Relaxed structures: MgCoF4

In MgCoF4, every Mg atom was replaced by Ca, Zn or Cd. Each began in the structure of MgCoF4, and the atoms and the lattice relaxed within its symmetry.

CdCoF4 (Cmmm), held on the lattice of MgCoF4, spin-polarized, relaxed in PBEsol (GPAW):
{"group": "Cmmm", "cell": {"a": 6.568, "b": 6.594, "c": 3.126}, "sites": [["Cd", "2a", 0, 0, 0], ["Co", "2c", 0, 0.5, 0.5], ["F", "4h", 0.2152, 0, 0.5], ["F", "4i", 0, 0.3171, 0]]}
